Relaxed structures: MgCd2Zn3Te6

In MgCd2Zn3Te6, one Te atom in 12 (site 3 of 6) was replaced by P, Cl or Sb. All runs used one cell of 24 atoms, in which the atoms and the lattice relaxed.

MgCd2Zn3Te6 (Pm), relaxed in r2SCAN:
{"group": "Pm", "cell": {"a": 7.74, "b": 4.457, "c": 10.992, "beta": 90.11}, "sites": [["Cd", "1a", 0.9971, 0, 0.9983], ["Cd", "1b", 0.5044, 0.5, 0.9903], ["Mg", "1a", 0.3329, 0, 0.3391], ["Te", "1a", 0.3352, 0, 0.087], ["Te", "1a", 0.6764, 0, 0.419], ["Te", "1a", 0.9983, 0, 0.7412], ["Te", "1b", 0.1559, 0.5, 0.4243], ["Te", "1b", 0.5009, 0.5, 0.7334], ["Te", "1b", 0.8324, 0.5, 0.0998], ["Zn", "1a", 0.6693, 0, 0.6602], ["Zn", "1b", 0.1636, 0.5, 0.6656], ["Zn", "1b", 0.8334, 0.5, 0.3417]]}

MgCd2Zn3Te6 (Pm), relaxed in r2SCAN+D4:
{"group": "Pm", "cell": {"a": 7.708, "b": 4.437, "c": 10.95, "beta": 90.12}, "sites": [["Cd", "1a", 0.9971, 0, 0.9981], ["Cd", "1b", 0.5047, 0.5, 0.99], ["Mg", "1a", 0.3329, 0, 0.3391], ["Te", "1a", 0.3353, 0, 0.0871], ["Te", "1a", 0.6763, 0, 0.4191], ["Te", "1a", 0.9983, 0, 0.7412], ["Te", "1b", 0.156, 0.5, 0.4243], ["Te", "1b", 0.5009, 0.5, 0.7332], ["Te", "1b", 0.8325, 0.5, 0.1], ["Zn", "1a", 0.6692, 0, 0.6603], ["Zn", "1b", 0.1636, 0.5, 0.6658], ["Zn", "1b", 0.8333, 0.5, 0.3418]]}

P substituting for Te (site 3 of 6) in MgCd2Zn3Te6 (Pm), 1 in 12, relaxed in r2SCAN:
24
Lattice="0 -8.8149 0 -7.6258 4.4075 0.0081 0.0113 4.4075 -10.9495" pbc="T T T"
Te -5.061 0.004 -9.919
Te -5.061 4.403 -9.919
Te -1.248 -2.204 -9.79
Te -1.262 2.204 -9.834
Zn -0.981 -2.204 -7.068
Mg -5.2 0.198 -7.112
Zn -1.274 2.204 -7.149
Mg -5.2 4.209 -7.112
Te -2.473 -4.379 -6.375
Te -2.473 -0.028 -6.375
Te -6.4 -2.204 -6.317
P -6.427 2.204 -6.286
Zn -6.394 2.204 -3.984
Zn -2.515 -4.435 -3.745
Zn -6.399 -2.204 -3.687
Zn -2.515 0.028 -3.745
Te -3.803 -2.204 -2.923
Te -7.621 0.026 -2.857
Te -3.844 2.204 -2.917
Te -7.621 4.382 -2.857
Cd -0.019 -4.419 -0.07
Cd -3.796 -2.204 -0.128
Cd -0.019 0.011 -0.07
Cd -3.776 2.204 -0.107

P substituting for Te (site 3 of 6) in MgCd2Zn3Te6 (Pm), 1 in 12, relaxed in PBEsol:
24
Lattice="0 -8.743 0 -7.5664 4.3715 0.0126 0.0177 4.3715 -10.8505" pbc="T T T"
Te -5.009 0.004 -9.835
Te -5.009 4.368 -9.835
Te -1.234 -2.186 -9.703
Te -1.245 2.186 -9.75
Zn -1.262 2.186 -7.092
Zn -0.984 -2.186 -7.016
Mg -5.156 0.205 -7.042
Mg -5.156 4.166 -7.042
Te -2.444 -4.34 -6.321
Te -6.35 -2.186 -6.257
Te -2.444 -0.032 -6.321
P -6.392 2.186 -6.209
Zn -6.344 2.186 -3.917
Zn -2.492 -4.399 -3.708
Zn -2.492 0.027 -3.708
Zn -6.347 -2.186 -3.644
Te -3.77 -2.186 -2.902
Te -3.813 2.186 -2.892
Te -7.56 0.026 -2.821
Te -7.56 4.346 -2.821
Cd -0.016 -4.384 -0.064
Cd -3.764 -2.186 -0.132
Cd -0.016 0.012 -0.064
Cd -3.744 2.186 -0.109

P substituting for Te (site 3 of 6) in MgCd2Zn3Te6 (Pm), 1 in 12, relaxed in r2SCAN+D4:
24
Lattice="0 -8.7747 0 -7.5917 4.3874 0.0087 0.0121 4.3874 -10.9088" pbc="T T T"
Te -5.037 0.004 -9.878
Te -5.037 4.384 -9.878
Te -1.255 2.194 -9.795
Te -1.243 -2.194 -9.75
Mg -5.176 0.199 -7.085
Zn -1.268 2.194 -7.122
Mg -5.176 4.189 -7.085
Zn -0.979 -2.194 -7.042
Te -2.463 -4.357 -6.353
Te -2.463 -0.03 -6.353
Te -6.369 -2.194 -6.295
P -6.399 2.194 -6.26
Zn -6.365 2.194 -3.965
Zn -2.504 -4.415 -3.731
Zn -6.369 -2.194 -3.673
Zn -2.504 0.027 -3.731
Te -3.786 -2.194 -2.914
Te -3.828 2.194 -2.907
Te -7.586 0.026 -2.847
Te -7.586 4.361 -2.847
Cd -0.019 -4.399 -0.072
Cd -3.778 -2.194 -0.13
Cd -0.019 0.012 -0.072
Cd -3.758 2.194 -0.109

Cl substituting for Te (site 3 of 6) in MgCd2Zn3Te6 (Pm), 1 in 12, relaxed in r2SCAN:
24
Lattice="0 -8.9703 0 -7.7748 4.4852 -0.0094 -0.0134 4.4852 -10.9816" pbc="T T T"
Te -5.2 0.025 -9.994
Te -5.2 4.46 -9.994
Te -1.291 -2.243 -9.946
Te -1.291 2.243 -9.91
Zn -2.236 -2.243 -7.501
Mg -5.206 0.157 -7.218
Zn -1.204 2.243 -7.237
Mg -5.206 4.328 -7.218
Te -2.535 -4.585 -6.367
Te -6.459 -2.243 -6.387
Te -2.535 0.099 -6.367
Cl -6.207 2.243 -6.419
Zn -2.562 -4.46 -3.712
Zn -6.432 -2.243 -3.728
Zn -2.562 -0.025 -3.712
Zn -6.424 2.243 -3.297
Te -3.849 -2.243 -2.919
Te -7.749 -0.015 -2.922
Te -3.81 2.243 -2.883
Te -7.749 4.5 -2.922
Cd -0.012 -4.468 -0.066
Cd -3.844 -2.243 -0.086
Cd -0.012 -0.017 -0.066
Cd -3.872 2.243 -0.039

Cl substituting for Te (site 3 of 6) in MgCd2Zn3Te6 (Pm), 1 in 12, relaxed in PBEsol:
24
Lattice="0 -8.8999 0 -7.7106 4.45 -0.0226 -0.032 4.45 -10.8599" pbc="T T T"
Te -1.302 -2.225 -9.867
Te -5.183 0.031 -9.888
Te -5.183 4.419 -9.888
Te -1.308 2.225 -9.817
Zn -2.231 -2.225 -7.433
Zn -1.2 2.225 -7.177
Mg -5.175 0.161 -7.121
Mg -5.175 4.289 -7.121
Te -2.513 -4.553 -6.298
Te -6.422 -2.225 -6.324
Te -2.513 0.103 -6.298
Cl -6.19 2.225 -6.244
Zn -2.537 -4.429 -3.659
Zn -6.392 -2.225 -3.682
Zn -2.537 -0.021 -3.659
Zn -6.359 2.225 -3.393
Te -3.823 -2.225 -2.899
Te -7.68 -0.006 -2.91
Te -3.777 2.225 -2.856
Te -7.68 4.456 -2.91
Cd -0.01 -4.426 -0.074
Cd -3.823 -2.225 -0.099
Cd -0.01 -0.024 -0.074
Cd -3.858 2.225 -0.04

Cl substituting for Te (site 3 of 6) in MgCd2Zn3Te6 (Pm), 1 in 12, relaxed in r2SCAN+D4:
24
Lattice="0 -8.9365 0 -7.7328 4.4683 -0.0148 -0.0211 4.4683 -10.9161" pbc="T T T"
Te -1.278 -2.234 -9.884
Te -5.176 0.028 -9.927
Te -1.287 2.234 -9.856
Te -5.176 4.441 -9.927
Zn -2.261 -2.234 -7.461
Mg -5.192 0.166 -7.163
Zn -1.196 2.234 -7.197
Mg -5.192 4.303 -7.163
Te -6.423 -2.234 -6.356
Te -2.527 -4.574 -6.334
Te -2.527 0.106 -6.334
Cl -6.21 2.234 -6.343
Zn -2.546 -4.447 -3.69
Zn -6.4 -2.234 -3.708
Zn -2.546 -0.021 -3.69
Zn -6.385 2.234 -3.332
Te -3.827 -2.234 -2.909
Te -7.703 -0.011 -2.92
Te -3.789 2.234 -2.867
Te -7.703 4.48 -2.92
Cd -0.005 -4.45 -0.074
Cd -3.822 -2.234 -0.092
Cd -0.005 -0.018 -0.074
Cd -3.845 -6.702 -0.033

Cl substituting for Te (site 3 of 6) in MgCd2Zn3Te6 (Pm), 1 in 12, relaxed in HSE06:
24
Lattice="0 -8.9582 0 -7.8443 4.4791 -0.0024 -0.0035 4.4791 -11.0582" pbc="T T T"
Te -5.232 0.016 -10.07
Te -5.232 4.463 -10.07
Te -1.316 -2.24 -10.043
Te -1.298 2.24 -9.992
Zn -2.36 -2.24 -7.623
Mg -5.2 0.138 -7.29
Zn -1.195 2.24 -7.301
Mg -5.2 4.341 -7.29
Cl -6.184 2.24 -6.564
Te -2.546 -4.563 -6.402
Te -6.5 -2.24 -6.432
Te -2.546 0.084 -6.402
Zn -6.484 -2.24 -3.755
Zn -2.588 -4.455 -3.731
Zn -2.588 -0.024 -3.731
Zn -6.493 2.24 -3.128
Te -3.892 -2.24 -2.917
Te -7.834 -0.024 -2.905
Te -3.862 2.24 -2.894
Te -7.834 4.503 -2.905
Cd -3.882 -2.24 -0.073
Cd -3.906 2.24 -0.054
Cd -7.842 0.01 -0.048
Cd -7.842 4.469 -0.048

Sb substituting for Te (site 3 of 6) in MgCd2Zn3Te6 (Pm), 1 in 12, relaxed in r2SCAN:
24
Lattice="0 -8.7988 0 -7.7687 4.3994 0.0313 0.0441 4.3994 -11.0824" pbc="T T T"
Te -5.132 -0.01 -10.115
Te -5.132 4.41 -10.115
Te -1.3 -2.2 -9.935
Te -1.267 2.2 -9.946
Zn -1.198 -2.2 -7.268
Mg -5.114 0.024 -7.347
Zn -1.264 2.2 -7.278
Mg -5.114 4.375 -7.347
Te -2.482 -4.396 -6.407
Te -2.482 -0.003 -6.407
Te -6.533 -2.2 -6.333
Sb -6.548 2.2 -6.323
Zn -2.551 -4.411 -3.75
Zn -2.551 0.012 -3.75
Zn -6.511 2.2 -3.756
Zn -6.493 -2.2 -3.664
Te -3.87 -2.2 -2.935
Te -3.882 2.2 -2.945
Te -0.017 -4.404 -2.838
Te -0.017 0.004 -2.838
Cd -3.836 -2.2 -0.108
Cd -3.832 2.2 -0.148
Cd -0.038 -4.417 -0.019
Cd -0.038 0.018 -0.019

Sb substituting for Te (site 3 of 6) in MgCd2Zn3Te6 (Pm), 1 in 12, relaxed in PBEsol:
24
Lattice="0 -8.716 0 -7.7123 4.358 0.036 0.0508 4.358 -10.9894" pbc="T T T"
Te -5.087 -0.012 -10.042
Te -5.087 4.37 -10.042
Te -1.289 -2.179 -9.856
Te -1.253 2.179 -9.866
Mg -5.072 0.032 -7.283
Mg -5.072 4.326 -7.283
Zn -1.195 -2.179 -7.217
Zn -1.248 2.179 -7.219
Te -2.451 -4.354 -6.35
Te -2.451 -0.004 -6.35
Te -6.487 -2.179 -6.267
Sb -6.512 2.179 -6.254
Zn -2.526 -4.367 -3.714
Zn -2.526 0.009 -3.714
Zn -6.46 2.179 -3.7
Zn -6.442 -2.179 -3.62
Te -3.839 -2.179 -2.91
Te -3.852 2.179 -2.926
Te -0.015 -4.361 -2.807
Te -0.015 0.003 -2.807
Cd -3.803 2.179 -0.156
Cd -3.806 -2.179 -0.109
Cd -0.038 -4.376 -0.016
Cd -0.038 0.018 -0.016

Sb substituting for Te (site 3 of 6) in MgCd2Zn3Te6 (Pm), 1 in 12, relaxed in r2SCAN+D4:
24
Lattice="0 -8.7557 0 -7.7353 4.3779 0.0329 0.0463 4.3779 -11.0432" pbc="T T T"
Te -5.108 -0.01 -10.076
Te -5.108 4.388 -10.076
Te -1.295 -2.189 -9.897
Te -1.26 2.189 -9.908
Mg -5.091 0.025 -7.321
Zn -1.256 2.189 -7.25
Mg -5.091 4.353 -7.321
Zn -1.194 -2.189 -7.241
Te -2.472 -4.374 -6.384
Te -2.472 -0.003 -6.384
Te -6.501 -2.189 -6.309
Sb -6.519 2.189 -6.299
Zn -2.538 -4.389 -3.737
Zn -2.538 0.011 -3.737
Zn -6.481 2.189 -3.739
Zn -6.462 -2.189 -3.649
Te -3.853 -2.189 -2.925
Te -3.865 2.189 -2.936
Te -0.015 -4.381 -2.828
Te -0.015 0.004 -2.828
Cd -3.816 2.189 -0.152
Cd -3.818 -2.189 -0.11
Cd -0.039 -4.397 -0.021
Cd -0.039 0.019 -0.021

Sb substituting for Te (site 3 of 6) in MgCd2Zn3Te6 (Pm), 1 in 12, relaxed in HSE06:
24
Lattice="0 -8.8386 0 -7.7859 4.4193 0.027 0.038 4.4193 -11.1107" pbc="T T T"
Te -5.147 -0.008 -10.143
Te -5.147 4.427 -10.143
Te -1.304 -2.21 -9.986
Te -1.273 2.21 -9.994
Mg -5.124 0.025 -7.376
Mg -5.124 4.394 -7.376
Zn -1.222 -2.21 -7.311
Zn -1.267 2.21 -7.313
Te -2.496 -4.421 -6.427
Te -6.539 -2.21 -6.363
Te -2.496 0.002 -6.427
Sb -6.576 2.21 -6.338
Zn -2.563 -4.431 -3.753
Zn -2.563 0.012 -3.753
Zn -6.527 2.21 -3.752
Zn -6.505 -2.21 -3.677
Te -3.88 -2.21 -2.931
Te -3.892 2.21 -2.938
Te -0.017 -4.426 -2.84
Te -0.017 0.007 -2.84
Cd -3.85 -2.21 -0.099
Cd -3.85 2.21 -0.134
Cd -0.031 -4.435 -0.017
Cd -0.031 0.015 -0.017
